Crystal record: Sc2PdGa3 (P63/mmc)

The starting structure is a calculated one from the Alexandria database (agm002238455).

Our DFT code relaxed the cell in r2SCAN, with our DFT code's soft PAW datasets, plane waves to 500 eV, Gaussian smearing of 0.1 eV. That geometry also served for the hybrid HSE06 (our DFT code). A copy was also relaxed with PBEsol (our DFT code) and the machine-learned potential PET-OMat-S.

Computing times, on virtual CPUs of a shared AMD EPYC server
Method | k-points | One run
r2SCAN (our DFT code) | 7×7×4 | 54 s on 1 CPU
r2SCAN (VASP) | 7×7×4 | not given
PBEsol (our DFT code) | 7×7×4 | 32 s on 1 CPU
r2SCAN+SOC (our DFT code) | 7×7×4 | 2.1 min on 2 CPUs
HSE06 (our DFT code) | 7×7×4 | 51 s on 8 CPUs
PET-OMat-S | n/a | under 1 s on 1 CPU
One run is the wall time to compute the 12-atom cell from scratch, at fixed geometry with those k-points, plus any analysis of its bands, orbitals and charges, which differs between methods.

HSE06 tends to make a metal's bands too wide and its moments too large, so a GGA is often nearer to measurement. The density of states is a broadened average over interpolated bands, and can be 20% or more from the value at the Fermi level itself.

The crystal is hexagonal, P63/mmc (No. 194), with a = 5.292 Å, c = 8.396 Å. Its sites are Sc 4f (1/3, 2/3, 0.065); Ga 6h (0.3407, 0.1703, 1/4); Pd 2a (0, 0, 0).

Property | Method and value
Formation energy (eV/atom) | r2SCAN gives −0.742, PBEsol gives −0.737, PET-OMat-S gives −0.689
Volume per atom (Å³) | r2SCAN gives 16.97, PBEsol gives 16.65, PET-OMat-S gives 17.46
Bulk modulus (GPa) | PBEsol gives 112, PET-OMat-S gives 96
Density of states within 0.4 eV of E_F (states/eV per atom) | r2SCAN gives 0.72, HSE06 gives 0.58, PBEsol gives 0.78
Shear modulus (GPa) | PBEsol gives 62, PET-OMat-S gives 51
Debye temperature from elasticity (K) | PBEsol gives 395, PET-OMat-S gives 361
Highest phonon at Γ (cm⁻¹) | PBEsol gives 283, PET-OMat-S gives 271

It has no band gap in r2SCAN, and the states at the Fermi level are mainly Sc d. It has none in HSE06 either.

At 0 K, PBEsol finds no imaginary vibration at the zone centre.